Relaxed structures from a DFT study of F on O's site in HfO2 (P42/nmc)

They can include metastable forms and reference structures, such as a clean host or a free molecule. Learned potentials proposed many of the starting structures, and made any amorphous part.

A periodic cell (FHf20O39, charge +1), relaxed in r2SCAN:
60
Lattice="3.5764 7.1528 -5.2019 3.5764 7.1528 5.2019 7.1528 -3.5764 -5.2019" pbc="T T T"
O 9.805 2.67 -8.076
O 8.051 4.489 -7.556
Hf 6.27 4.5 -6.507
Hf 9.849 4.49 -6.509
O 6.258 2.682 -5.516
O 9.821 2.708 -5.486
O 6.166 6.302 -5.488
O 9.85 6.277 -5.485
O 13.517 9.862 -5.48
O 8 4.524 -4.965
O 8.029 8.064 -4.977
O 8.052 0.95 -4.921
O 4.461 4.417 -4.92
O 11.667 8.062 -4.928
Hf 4.485 2.604 -3.942
Hf 8.035 2.762 -3.938
Hf 8.033 6.304 -3.916
Hf 11.633 6.269 -3.886
Hf 8.059 9.827 -3.903
Hf 11.615 9.84 -3.908
Hf 8.069 -0.75 -3.84
Hf 4.451 6.115 -3.84
O 6.262 -0.89 -2.887
O 2.712 2.659 -2.886
O 6.259 2.683 -2.902
O 9.808 2.706 -2.888
O 9.814 6.233 -2.897
O 6.259 6.256 -2.886
O 6.289 9.844 -2.872
O 9.838 9.836 -2.899
O 4.512 0.898 -2.374
O 8.01 4.466 -2.374
O 8.049 8.032 -2.354
O 8.069 0.84 -2.325
O 4.453 4.525 -2.324
O 4.473 8.043 -2.285
O 11.615 8.003 -2.324
O 8.06 11.664 -2.323
Hf 2.758 0.904 -1.371
Hf 9.762 4.459 -1.368
Hf 6.28 0.893 -1.311
Hf 2.653 4.473 -1.276
Hf 6.241 4.47 -1.31
Hf 6.251 8.027 -1.308
Hf 9.828 8.019 -1.304
Hf 6.295 11.618 -1.277
O 2.573 2.653 -0.279
O 6.26 2.682 -0.295
O 6.241 6.238 -0.281
O 9.93 6.216 -0.285
O 6.278 9.808 -0.282
O 8.063 4.455 0.225
O 8.09 7.993 0.236
O 4.423 4.451 0.275
O 4.47 8.047 0.334
F 0.887 0.892 0.44
Hf 4.462 6.245 1.313
Hf 8.063 6.214 1.288
O 6.279 6.286 2.306
O 4.471 8.049 2.981

A periodic cell (FHf20O39, charge -1), relaxed in r2SCAN:
60
Lattice="3.5764 7.1528 -5.2019 3.5764 7.1528 5.2019 7.1528 -3.5764 -5.2019" pbc="T T T"
O 9.543 2.442 -7.883
O 7.974 4.582 -7.651
Hf 9.801 4.452 -6.618
Hf 6.298 4.299 -6.43
O 6.621 6.205 -5.825
O 6.213 2.498 -5.471
O 9.768 6.163 -5.452
O 9.913 2.752 -5.441
O 13.383 9.832 -5.38
O 8.003 4.315 -5.022
O 4.573 4.525 -5.008
O 8.142 8.046 -4.979
F 4.856 7.753 -4.924
O 8.321 0.837 -4.608
O 11.388 8.085 -4.638
Hf 7.944 6.167 -4.086
Hf 8.051 -1.117 -3.973
Hf 4.484 2.633 -3.953
Hf 11.596 10.087 -4.027
Hf 8.024 9.799 -3.944
Hf 4.767 -0.918 -3.831
Hf 8.127 2.645 -3.77
Hf 4.165 6.138 -3.709
Hf 11.547 6.295 -3.707
O 6.167 5.962 -3.188
O 6.241 2.87 -2.965
O 2.721 2.521 -2.945
O 9.982 2.763 -2.83
O 9.666 6.237 -2.839
O 9.863 9.731 -2.841
O 6.194 9.946 -2.815
O 6.508 -0.661 -2.704
O 4.669 0.963 -2.422
O 4.297 4.438 -2.365
O 8.067 4.422 -2.415
O 4.504 7.912 -2.384
O 7.855 8.035 -2.439
O 8.2 11.67 -2.412
O 8.12 1.325 -2
O 11.55 7.645 -1.997
Hf 2.833 0.855 -1.523
Hf 6.208 4.492 -1.488
Hf 9.639 7.963 -1.423
Hf 6.439 11.694 -1.384
Hf 9.742 4.476 -1.319
Hf 6.191 8.18 -1.206
Hf 6.352 0.876 -1.124
Hf 2.594 4.452 -1.11
O 5.858 6.275 -0.604
O 2.674 2.526 -0.252
O 6.21 2.786 -0.268
O 6.351 9.981 -0.267
O 9.988 6.273 -0.204
O 7.859 4.675 0.055
O 7.971 7.931 0.148
O 4.323 4.42 0.281
O 4.543 8.183 0.307
Hf 4.557 6.285 1.141
O 6.353 6.562 2
O 4.44 8.177 3.045

A periodic cell (FHf20O39, charge -3), relaxed in r2SCAN:
60
Lattice="3.5764 7.1528 -5.2019 3.5764 7.1528 5.2019 7.1528 -3.5764 -5.2019" pbc="T T T"
O 9.848 2.511 -8.026
O 8.236 4.47 -7.577
Hf 6.432 4.51 -6.617
Hf 9.925 4.28 -6.424
O 10.233 6.214 -5.834
O 13.41 9.947 -5.552
O 9.848 2.507 -5.464
O 6.347 2.819 -5.438
O 6.166 6.146 -5.383
O 7.995 0.806 -5.01
O 8.184 4.521 -4.999
O 8.255 7.796 -5.037
O 11.808 8.062 -4.889
O 4.214 4.519 -4.671
F 6.632 -2.521 -4.139
Hf 11.562 6.2 -4.086
Hf 4.434 6.534 -4.055
Hf 8.244 -1.094 -4.022
Hf 8.031 9.597 -4.016
Hf 8.066 2.636 -3.87
Hf 11.606 9.83 -3.924
Hf 7.813 6.176 -3.798
Hf 4.366 2.758 -3.715
O 6.346 -0.383 -3.173
O 9.799 5.987 -3.183
O 9.886 2.916 -3.01
O 6.255 2.695 -2.897
O 2.495 2.79 -2.884
O 6.047 6.06 -2.755
O 9.763 9.942 -2.809
O 6.364 10.031 -2.816
O 8.041 7.956 -2.41
O 11.394 8.073 -2.393
O 4.38 1.08 -2.297
O 8.176 1.221 -2.269
O 7.969 4.456 -2.332
O 4.5 8.11 -2.347
O 8.097 11.975 -2.05
O 4.393 4.123 -2.002
Hf 6.255 0.864 -1.488
Hf 9.924 4.498 -1.515
Hf 2.473 4.401 -1.423
Hf 6.255 8.02 -1.323
Hf 6.215 4.408 -1.176
Hf 9.756 8.205 -1.205
Hf 6.3 11.616 -1.176
Hf 2.627 0.857 -1.094
O 9.497 6.296 -0.604
O 6.33 6.313 -0.253
O 6.203 9.758 -0.284
O 6.298 2.533 -0.24
O 2.868 2.729 -0.221
O 4.473 7.909 0.226
O 7.811 4.433 0.312
O 8.07 8.175 0.257
O 4.776 4.399 0.562
Hf 8.177 6.277 1.153
Hf 4.613 6.193 1.417
O 6.463 6.208 2.366
O 4.613 7.938 2.819

A periodic cell (FHf20O39, atomic moments summing to 0.7 μB), relaxed in r2SCAN:
60
Lattice="3.5764 7.1528 -5.2019 3.5764 7.1528 5.2019 7.1528 -3.5764 -5.2019" pbc="T T T"
O 9.587 2.482 -7.926
O 8.028 4.57 -7.633
Hf 9.822 4.454 -6.498
Hf 6.317 4.319 -6.447
O 6.556 6.216 -5.776
O 6.245 2.517 -5.474
O 9.755 6.208 -5.458
O 9.909 2.716 -5.441
O 13.408 9.871 -5.377
O 8.035 4.345 -5.01
O 4.555 4.489 -4.986
O 8.118 8.065 -4.99
F 4.741 7.816 -4.908
O 8.294 0.856 -4.658
O 11.43 8.081 -4.683
Hf 7.953 6.207 -4.071
Hf 8.088 -1.025 -3.968
Hf 4.488 2.616 -3.959
Hf 11.574 10.034 -4.019
Hf 8.033 9.799 -3.934
Hf 4.716 -0.9 -3.828
Hf 8.102 2.656 -3.785
Hf 4.221 6.102 -3.711
Hf 11.574 6.291 -3.734
O 6.183 6.008 -3.142
O 2.732 2.564 -2.926
O 6.234 2.829 -2.938
O 9.685 6.225 -2.851
O 9.956 2.763 -2.835
O 9.855 9.745 -2.844
O 6.222 9.936 -2.825
O 6.472 -0.703 -2.749
O 4.641 0.941 -2.422
O 8.049 4.417 -2.413
O 4.46 7.927 -2.393
O 7.883 8.019 -2.432
O 8.187 11.691 -2.384
O 4.328 4.458 -2.349
O 8.122 1.255 -2.052
O 11.553 7.681 -2.042
Hf 2.82 0.855 -1.506
Hf 6.215 4.49 -1.454
Hf 9.754 4.471 -1.38
Hf 9.664 7.951 -1.4
Hf 6.425 11.695 -1.352
Hf 6.341 0.89 -1.169
Hf 6.182 8.152 -1.241
Hf 2.602 4.436 -1.15
O 5.898 6.275 -0.56
O 2.649 2.536 -0.256
O 6.236 2.772 -0.269
O 6.308 9.944 -0.271
O 9.984 6.222 -0.203
O 7.908 4.639 0.094
O 7.988 7.942 0.153
O 4.346 4.41 0.28
O 4.469 8.16 0.277
Hf 4.54 6.265 1.163
O 6.341 6.54 2.029
O 4.455 8.169 3

A periodic cell (FHf20O39, charge -1), relaxed in r2SCAN:
60
Lattice="3.5764 7.1528 -5.2019 3.5764 7.1528 5.2019 7.1528 -3.5764 -5.2019" pbc="T T T"
O 9.988 2.788 -8.063
O 8.095 4.417 -7.589
O 8.103 1.14 -7.281
Hf 6.224 4.555 -6.688
Hf 9.878 4.478 -6.527
O 5.954 6.347 -5.757
O 6.298 2.798 -5.506
O 13.657 9.872 -5.535
O 9.707 2.614 -5.449
O 9.943 6.344 -5.415
O 8.03 4.659 -5.063
O 7.946 7.987 -5.066
O 4.415 4.33 -4.942
O 7.686 0.943 -4.626
O 12.054 8.009 -4.619
Hf 7.966 2.868 -4.077
Hf 4.527 6.14 -4.052
Hf 8.079 9.804 -4.059
Hf 11.662 6.112 -3.978
Hf 8.184 6.321 -3.861
Hf 4.466 2.594 -3.84
Hf 11.644 9.792 -3.744
Hf 8.097 -0.748 -3.624
O 6.294 6.678 -3.208
O 6.172 -0.911 -2.859
O 9.63 2.775 -2.869
O 9.768 10.022 -2.919
O 6.3 2.561 -2.825
O 2.654 2.776 -2.803
O 9.947 6.206 -2.843
O 6.414 9.842 -2.816
O 4.283 0.688 -2.539
O 7.908 4.577 -2.47
O 4.672 4.687 -2.492
O 8.243 8.042 -2.427
O 7.914 11.776 -2.319
O 4.518 8.288 -2.212
O 8.029 0.638 -2.034
Hf 6.414 7.97 -1.462
Hf 6.022 0.876 -1.423
Hf 2.93 4.447 -1.386
Hf 9.699 4.424 -1.399
Hf 2.737 1.134 -1.273
Hf 6.227 4.183 -1.21
Hf 9.922 8.038 -1.146
Hf 6.254 11.512 -1.118
O 6.53 6.175 -0.588
O 9.78 6.159 -0.312
O 6.259 9.642 -0.198
O 6.489 2.433 -0.126
O 2.42 2.829 -0.116
O 8.104 4.302 0.161
O 4.552 4.519 0.202
O 8.16 8.049 0.206
O 4.366 7.9 0.293
F 0.875 1.001 0.435
Hf 8.034 6.166 1.127
Hf 4.304 6.205 1.422
O 6.225 5.946 1.999
O 4.511 7.99 2.902

A periodic cell (FHf20O39, charge -2, atomic moments summing to 0.6 μB), relaxed in r2SCAN:
60
Lattice="3.5764 7.1528 -5.2019 3.5764 7.1528 5.2019 7.1528 -3.5764 -5.2019" pbc="T T T"
O 9.525 2.435 -7.891
O 7.964 4.582 -7.658
Hf 9.802 4.452 -6.57
Hf 6.281 4.209 -6.41
O 6.62 6.172 -5.854
O 9.924 2.718 -5.461
O 9.745 6.194 -5.477
O 6.449 2.42 -5.377
O 13.388 9.815 -5.383
O 8.058 4.321 -5.029
O 4.574 4.49 -5.015
O 8.134 8.065 -4.999
F 4.835 7.729 -4.939
O 11.285 8.124 -4.58
O 8.412 0.8 -4.55
Hf 7.942 6.185 -4.09
Hf 8.056 -1.138 -3.981
Hf 4.49 2.634 -3.969
Hf 11.598 10.113 -4.035
Hf 8.025 9.792 -3.915
Hf 4.786 -0.907 -3.824
Hf 8.097 2.628 -3.782
Hf 4.147 6.135 -3.703
Hf 11.593 6.313 -3.722
O 6.144 5.891 -3.243
O 2.753 2.552 -2.902
O 6.22 2.849 -2.93
O 9.68 6.204 -2.851
O 9.978 2.8 -2.842
O 9.857 9.729 -2.813
O 6.207 9.939 -2.776
O 6.529 -0.657 -2.711
O 7.801 7.875 -2.509
O 8.261 11.835 -2.463
O 4.68 0.941 -2.437
O 8.049 4.414 -2.423
O 4.29 4.456 -2.358
O 4.516 7.909 -2.393
O 8.149 1.332 -1.969
O 11.53 7.634 -1.972
Hf 2.85 0.819 -1.529
Hf 6.199 4.524 -1.491
Hf 9.748 4.482 -1.364
Hf 9.584 7.988 -1.448
Hf 6.512 11.669 -1.404
Hf 6.2 8.265 -1.189
Hf 6.371 0.908 -1.126
Hf 2.578 4.413 -1.109
O 5.856 6.311 -0.635
O 6.216 2.816 -0.253
O 2.663 2.492 -0.228
O 9.982 6.296 -0.201
O 6.087 10.05 -0.162
O 7.87 4.7 0.042
O 7.956 7.968 0.128
O 4.328 4.399 0.277
O 4.464 8.173 0.293
Hf 4.556 6.271 1.133
O 6.373 6.635 1.942
O 4.464 8.194 3.043

A periodic cell (FHf20O39, charge -3), relaxed in r2SCAN:
60
Lattice="3.5764 7.1528 -5.2019 3.5764 7.1528 5.2019 7.1528 -3.5764 -5.2019" pbc="T T T"
O 9.651 2.679 -8.036
O 7.78 4.287 -7.708
Hf 9.546 4.486 -6.623
Hf 6.238 4.779 -6.379
Hf 9.84 7.772 -6.388
O 5.848 2.788 -5.881
O 13.431 9.867 -5.457
O 9.939 2.786 -5.381
O 10.091 6.038 -5.317
O 5.959 6.538 -5.31
O 7.783 1.237 -5.098
O 7.93 4.429 -5.029
O 11.743 7.926 -4.96
O 8.137 8.153 -5.049
O 4.411 4.576 -4.943
F 4.167 8.173 -4.459
Hf 4.558 2.652 -4.107
Hf 11.533 9.815 -4.074
Hf 8.073 -0.453 -3.998
Hf 8.025 6.301 -3.99
Hf 8.324 2.742 -3.781
Hf 7.744 9.834 -3.765
Hf 4.392 6.224 -3.695
Hf 11.692 6.19 -3.712
O 9.745 9.436 -3.254
O 6.319 3.094 -3.246
O 6.29 6.125 -2.889
O 9.775 6.335 -2.879
O 6.358 -0.995 -2.793
O 2.866 2.7 -2.818
O 10.08 2.93 -2.731
O 5.999 9.657 -2.685
O 4.737 1.083 -2.532
O 7.981 1.036 -2.41
O 8.17 4.505 -2.383
O 7.872 8.004 -2.41
O 8.1 11.551 -2.416
O 4.388 4.654 -2.29
O 11.66 7.9 -2.299
O 4.371 7.655 -1.97
Hf 6.272 4.394 -1.473
Hf 9.761 8.115 -1.466
Hf 2.965 0.915 -1.434
Hf 6.27 11.632 -1.286
Hf 2.646 4.485 -1.188
Hf 9.843 4.556 -1.233
Hf 6.163 7.98 -1.145
O 6.673 2.598 -0.646
O 6.389 9.844 -0.266
O 2.534 2.612 -0.152
O 6.291 6.097 -0.232
O 9.942 6.377 -0.231
O 4.69 4.207 0.112
O 8.019 7.948 0.21
O 8.211 4.532 0.261
O 4.874 7.958 0.655
Hf 4.473 5.979 1.173
Hf 8.053 6.247 1.387
O 6.192 6.374 2.417
O 4.56 8.435 3.28

A periodic cell (FHf20O39, charge +1), relaxed in HSE06:
60
Lattice="3.5764 7.1528 -5.2019 3.5764 7.1528 5.2019 7.1528 -3.5764 -5.2019" pbc="T T T"
O 9.808 2.668 -8.056
O 8.051 4.49 -7.577
Hf 6.273 4.5 -6.505
Hf 9.847 4.488 -6.506
O 6.256 2.683 -5.499
O 9.82 2.706 -5.469
O 6.161 6.303 -5.469
O 9.851 6.279 -5.466
O 13.518 9.866 -5.461
O 8.002 4.525 -4.983
O 8.027 8.062 -4.993
O 8.05 0.948 -4.936
O 4.465 4.418 -4.937
O 11.669 8.062 -4.946
Hf 4.486 2.6 -3.946
Hf 8.034 2.762 -3.945
Hf 8.031 6.301 -3.92
Hf 11.635 6.267 -3.887
Hf 8.057 9.826 -3.906
Hf 11.617 9.839 -3.906
Hf 8.069 -0.752 -3.843
Hf 4.451 6.12 -3.839
O 6.264 -0.89 -2.864
O 2.716 2.657 -2.87
O 6.26 2.683 -2.883
O 9.806 2.707 -2.87
O 9.813 6.233 -2.879
O 6.258 6.256 -2.865
O 6.289 9.848 -2.853
O 9.836 9.837 -2.881
O 4.512 0.895 -2.39
O 8.011 4.467 -2.39
O 8.049 8.031 -2.374
O 8.067 0.847 -2.344
O 4.453 4.517 -2.344
O 4.472 8.046 -2.306
O 11.614 8.003 -2.344
O 8.058 11.665 -2.344
Hf 2.759 0.904 -1.371
Hf 9.765 4.46 -1.37
Hf 6.279 0.897 -1.307
Hf 2.648 4.471 -1.274
Hf 6.242 4.467 -1.308
Hf 6.251 8.026 -1.304
Hf 9.831 8.019 -1.302
Hf 6.293 11.622 -1.273
O 2.572 2.649 -0.26
O 6.261 2.683 -0.274
O 6.241 6.235 -0.264
O 9.931 6.214 -0.267
O 6.279 9.81 -0.267
O 8.067 4.454 0.208
O 8.09 7.99 0.217
O 4.421 4.452 0.255
O 4.47 8.05 0.313
F 0.889 0.894 0.42
Hf 8.063 6.215 1.286
Hf 4.46 6.252 1.308
O 6.278 6.286 2.322
O 4.472 8.048 2.964

A periodic cell (FHf20O39, net moment 1 μB), relaxed in HSE06:
60
Lattice="3.5764 7.1528 -5.2019 3.5764 7.1528 5.2019 7.1528 -3.5764 -5.2019" pbc="T T T"
O 9.588 2.491 -7.908
O 8.024 4.571 -7.64
Hf 9.822 4.455 -6.495
Hf 6.308 4.319 -6.446
O 6.551 6.215 -5.764
O 6.242 2.523 -5.455
O 9.904 2.719 -5.424
O 9.759 6.207 -5.439
O 13.404 9.872 -5.37
O 8.031 4.346 -5.024
O 4.556 4.495 -4.999
O 8.117 8.069 -5.006
F 4.738 7.811 -4.928
O 8.282 0.851 -4.672
O 11.443 8.085 -4.699
Hf 7.953 6.211 -4.072
Hf 8.087 -1.034 -3.962
Hf 4.489 2.618 -3.958
Hf 11.58 10.043 -4.019
Hf 8.033 9.802 -3.933
Hf 4.726 -0.904 -3.83
Hf 8.098 2.653 -3.787
Hf 4.217 6.103 -3.708
Hf 11.577 6.292 -3.737
O 6.181 6.017 -3.125
O 2.734 2.568 -2.912
O 6.232 2.823 -2.92
O 9.954 2.758 -2.822
O 9.685 6.229 -2.84
O 9.861 9.743 -2.83
O 6.219 9.937 -2.807
O 6.474 -0.709 -2.728
O 4.643 0.937 -2.439
O 8.05 4.421 -2.433
O 4.327 4.456 -2.36
O 4.462 7.925 -2.404
O 7.888 8.024 -2.448
O 8.178 11.681 -2.401
O 8.121 1.254 -2.065
O 11.554 7.685 -2.056
Hf 2.823 0.854 -1.511
Hf 6.218 4.489 -1.454
Hf 9.75 4.472 -1.392
Hf 9.665 7.959 -1.403
Hf 6.421 11.689 -1.352
Hf 6.34 0.891 -1.166
Hf 6.188 8.152 -1.241
Hf 2.603 4.436 -1.146
O 5.898 6.276 -0.548
O 6.309 9.938 -0.253
O 2.646 2.532 -0.24
O 6.237 2.775 -0.248
O 9.99 6.224 -0.198
O 7.911 4.641 0.074
O 7.986 7.939 0.14
O 4.346 4.41 0.266
O 4.472 8.16 0.26
Hf 4.539 6.263 1.165
O 6.345 6.528 2.041
O 4.455 8.163 2.983

A periodic cell (FHf20O39, charge -1), relaxed in HSE06:
60
Lattice="3.5764 7.1528 -5.2019 3.5764 7.1528 5.2019 7.1528 -3.5764 -5.2019" pbc="T T T"
O 9.541 2.452 -7.865
O 7.965 4.584 -7.656
Hf 9.8 4.453 -6.621
Hf 6.289 4.299 -6.426
O 6.616 6.204 -5.816
O 6.21 2.501 -5.453
O 9.912 2.754 -5.427
O 9.77 6.16 -5.436
O 13.377 9.828 -5.378
O 8.003 4.312 -5.037
O 4.571 4.532 -5.018
O 8.14 8.05 -4.994
F 4.845 7.748 -4.944
O 8.312 0.831 -4.619
O 11.398 8.09 -4.649
Hf 7.945 6.168 -4.091
Hf 8.049 -1.126 -3.967
Hf 11.599 10.097 -4.025
Hf 4.485 2.638 -3.949
Hf 8.023 9.8 -3.941
Hf 4.776 -0.92 -3.832
Hf 8.126 2.642 -3.771
Hf 4.158 6.142 -3.705
Hf 11.549 6.295 -3.707
O 6.165 5.969 -3.177
O 2.723 2.531 -2.927
O 6.241 2.865 -2.949
O 9.982 2.758 -2.818
O 9.664 6.239 -2.83
O 9.867 9.731 -2.828
O 6.191 9.945 -2.798
O 6.51 -0.672 -2.684
O 7.861 8.038 -2.456
O 4.673 0.958 -2.438
O 4.293 4.44 -2.375
O 8.07 4.425 -2.434
O 4.513 7.908 -2.389
O 8.194 11.664 -2.43
O 8.118 1.321 -2.011
O 11.55 7.648 -2.009
Hf 2.837 0.852 -1.531
Hf 6.21 4.494 -1.493
Hf 9.641 7.971 -1.429
Hf 6.438 11.687 -1.388
Hf 9.74 4.476 -1.33
Hf 6.2 8.181 -1.2
Hf 6.351 0.876 -1.117
Hf 2.592 4.448 -1.104
O 5.862 6.276 -0.593
O 2.669 2.517 -0.234
O 6.215 2.792 -0.249
O 9.994 6.277 -0.203
O 6.347 9.979 -0.246
O 7.869 4.678 0.037
O 7.972 7.929 0.137
O 4.325 4.418 0.266
O 4.544 8.182 0.293
Hf 4.556 6.282 1.141
O 6.356 6.558 2.007
O 4.44 8.176 3.031

A periodic cell (FHf20O39, charge -3), relaxed in HSE06:
60
Lattice="3.5764 7.1528 -5.2019 3.5764 7.1528 5.2019 7.1528 -3.5764 -5.2019" pbc="T T T"
O 9.852 2.518 -8.01
O 8.231 4.466 -7.59
Hf 6.429 4.508 -6.616
Hf 9.918 4.28 -6.421
O 10.227 6.212 -5.822
O 13.418 9.944 -5.545
O 9.84 2.511 -5.445
O 6.347 2.816 -5.421
O 6.16 6.146 -5.374
O 7.988 0.807 -5.023
O 8.184 4.528 -5.01
O 8.244 7.796 -5.047
O 11.805 8.065 -4.902
O 4.222 4.517 -4.688
F 6.624 -2.519 -4.144
Hf 11.565 6.202 -4.087
Hf 8.24 -1.09 -4.025
Hf 4.431 6.529 -4.048
Hf 8.031 9.592 -4.011
Hf 8.07 2.638 -3.864
Hf 11.608 9.832 -3.926
Hf 7.812 6.178 -3.794
Hf 4.37 2.756 -3.715
O 6.342 -0.394 -3.164
O 9.8 5.997 -3.172
O 9.89 2.91 -2.996
O 6.257 2.698 -2.879
O 2.496 2.793 -2.875
O 9.761 9.942 -2.798
O 6.364 10.016 -2.804
O 6.051 6.075 -2.742
O 8.043 7.952 -2.414
O 4.496 8.11 -2.355
O 11.396 8.08 -2.415
O 4.379 1.08 -2.31
O 8.176 1.213 -2.279
O 7.973 4.462 -2.347
O 8.099 11.967 -2.066
O 4.391 4.13 -2.014
Hf 6.253 0.864 -1.487
Hf 9.941 4.503 -1.515
Hf 2.466 4.405 -1.427
Hf 6.255 8.022 -1.318
Hf 6.217 4.408 -1.176
Hf 9.763 8.206 -1.203
Hf 6.303 11.61 -1.181
Hf 2.628 0.86 -1.095
O 9.496 6.299 -0.598
O 6.203 9.755 -0.269
O 6.292 2.53 -0.222
O 2.872 2.736 -0.215
O 6.33 6.316 -0.238
O 4.474 7.907 0.209
O 8.069 8.175 0.245
O 7.814 4.43 0.299
O 4.774 4.394 0.547
Hf 8.173 6.272 1.152
Hf 4.617 6.19 1.417
O 6.464 6.203 2.375
O 4.622 7.94 2.792

A periodic cell (FHf20O39, net moment 1 μB), relaxed in HSE06:
60
Lattice="3.5764 7.1528 -5.2019 3.5764 7.1528 5.2019 7.1528 -3.5764 -5.2019" pbc="T T T"
O 9.877 2.648 -8.057
O 8.075 4.485 -7.592
Hf 6.298 4.481 -6.524
Hf 9.873 4.501 -6.51
O 6.281 2.692 -5.482
O 9.824 2.693 -5.482
O 6.163 6.278 -5.46
O 9.887 6.284 -5.475
O 13.453 9.881 -5.482
O 8.101 4.524 -5.037
O 8.005 8.047 -4.963
O 8.046 0.945 -4.931
O 11.625 8.102 -4.936
Hf 8.007 2.771 -3.966
Hf 4.524 2.661 -3.904
Hf 4.567 6.01 -3.893
Hf 7.975 6.257 -3.916
Hf 11.624 6.286 -3.928
Hf 8.116 9.817 -3.891
Hf 11.708 9.875 -3.914
Hf 8.079 -0.787 -3.813
O 6.238 -0.879 -2.888
O 2.706 2.613 -2.896
O 9.781 2.691 -2.887
O 9.785 6.234 -2.89
O 6.331 9.914 -2.884
O 9.896 9.864 -2.878
O 6.285 2.568 -2.845
O 6.26 6.426 -2.779
O 4.498 0.872 -2.361
O 4.455 4.433 -2.36
O 7.981 4.47 -2.418
O 8.088 11.682 -2.363
O 8.054 0.801 -2.334
O 11.627 7.981 -2.343
O 8.081 8.121 -2.339
O 4.491 8.21 -2.274
Hf 2.743 0.916 -1.372
Hf 9.744 4.466 -1.381
Hf 6.286 0.903 -1.305
Hf 2.649 4.473 -1.267
Hf 6.232 4.472 -1.308
Hf 6.265 8.041 -1.286
Hf 9.851 8.01 -1.303
Hf 6.291 11.613 -1.314
O 2.547 2.647 -0.28
O 6.219 2.7 -0.275
O 9.939 6.21 -0.279
O 6.145 9.82 -0.284
O 6.223 6.239 -0.241
O 4.409 4.449 0.24
O 8.049 4.482 0.191
O 8.08 8.026 0.238
O 7.88 11.516 0.16
O 4.433 8.023 0.34
F 0.926 0.855 0.443
Hf 4.453 6.229 1.319
Hf 8.048 6.249 1.296
O 6.279 6.285 2.336
O 4.45 8.017 2.985

A periodic cell (FHf20O39, charge -1), relaxed in HSE06:
60
Lattice="3.5764 7.1528 -5.2019 3.5764 7.1528 5.2019 7.1528 -3.5764 -5.2019" pbc="T T T"
O 9.99 2.781 -8.045
O 8.095 4.416 -7.605
O 8.107 1.134 -7.291
Hf 6.223 4.555 -6.69
Hf 9.877 4.477 -6.53
O 5.958 6.352 -5.747
O 6.298 2.8 -5.492
O 13.655 9.875 -5.525
O 9.712 2.612 -5.434
O 9.944 6.349 -5.399
O 8.036 4.656 -5.081
O 7.943 7.98 -5.07
O 4.422 4.33 -4.961
O 7.69 0.945 -4.636
O 12.055 8.011 -4.629
Hf 7.972 2.868 -4.08
Hf 4.527 6.139 -4.055
Hf 8.076 9.805 -4.054
Hf 11.658 6.116 -3.981
Hf 8.183 6.315 -3.855
Hf 4.466 2.599 -3.844
Hf 11.642 9.79 -3.739
Hf 8.094 -0.749 -3.62
O 6.293 6.675 -3.197
O 9.634 2.775 -2.855
O 9.765 10.012 -2.9
O 6.164 -0.905 -2.84
O 6.305 2.558 -2.818
O 2.651 2.782 -2.798
O 9.943 6.202 -2.825
O 6.414 9.841 -2.801
O 4.282 0.701 -2.558
O 7.903 4.574 -2.483
O 4.675 4.667 -2.507
O 8.241 8.04 -2.44
O 7.914 11.771 -2.335
O 4.514 8.282 -2.228
O 8.024 0.648 -2.04
Hf 6.409 7.972 -1.463
Hf 6.014 0.879 -1.422
Hf 2.938 4.443 -1.383
Hf 9.697 4.428 -1.401
Hf 2.742 1.142 -1.28
Hf 6.227 4.174 -1.209
Hf 9.92 8.039 -1.146
Hf 6.255 11.512 -1.12
O 6.525 6.172 -0.576
O 9.787 6.16 -0.294
O 6.259 9.641 -0.183
O 6.478 2.429 -0.105
O 2.431 2.829 -0.101
O 8.097 4.296 0.145
O 4.557 4.526 0.198
O 8.158 8.054 0.192
O 4.371 7.907 0.272
F 0.878 1.003 0.416
Hf 8.034 6.167 1.12
Hf 4.305 6.215 1.424
O 6.227 5.954 2.012
O 4.513 7.989 2.888

A periodic cell (FHf20O39, charge -2, net moment 1 μB), relaxed in HSE06:
60
Lattice="3.5764 7.1528 -5.2019 3.5764 7.1528 5.2019 7.1528 -3.5764 -5.2019" pbc="T T T"
O 9.522 2.444 -7.872
O 7.955 4.585 -7.664
Hf 9.802 4.453 -6.569
Hf 6.274 4.205 -6.404
O 6.619 6.167 -5.85
O 9.745 6.193 -5.463
O 6.437 2.42 -5.359
O 9.921 2.72 -5.448
O 13.383 9.811 -5.377
O 8.054 4.317 -5.042
O 4.573 4.497 -5.022
F 4.837 7.721 -4.957
O 8.133 8.07 -5.016
O 8.409 0.793 -4.555
O 11.291 8.13 -4.585
Hf 7.941 6.188 -4.094
Hf 8.052 -1.15 -3.979
Hf 4.491 2.636 -3.963
Hf 11.603 10.123 -4.036
Hf 8.024 9.793 -3.922
Hf 4.794 -0.911 -3.823
Hf 8.095 2.623 -3.781
Hf 4.14 6.142 -3.698
Hf 11.595 6.315 -3.722
O 6.141 5.894 -3.236
O 2.756 2.557 -2.887
O 6.217 2.841 -2.911
O 9.98 2.794 -2.831
O 9.675 6.208 -2.842
O 9.86 9.729 -2.803
O 6.207 9.938 -2.765
O 6.535 -0.664 -2.692
O 4.685 0.937 -2.451
O 7.803 7.887 -2.524
O 8.258 11.82 -2.478
O 8.05 4.414 -2.44
O 4.286 4.456 -2.369
O 4.525 7.907 -2.4
O 8.152 1.332 -1.975
O 11.526 7.635 -1.978
Hf 2.852 0.816 -1.536
Hf 6.199 4.526 -1.496
Hf 9.581 7.993 -1.453
Hf 9.744 4.482 -1.371
Hf 6.513 11.665 -1.407
Hf 6.207 8.268 -1.183
Hf 6.373 0.91 -1.121
Hf 2.576 4.411 -1.106
O 5.856 6.315 -0.63
O 2.662 2.486 -0.215
O 6.218 2.822 -0.235
O 9.987 6.301 -0.196
O 6.098 10.049 -0.144
O 7.877 4.704 0.024
O 7.958 7.966 0.12
O 4.33 4.397 0.259
O 4.465 8.176 0.278
Hf 4.555 6.269 1.132
O 6.375 6.634 1.945
O 4.462 8.193 3.03
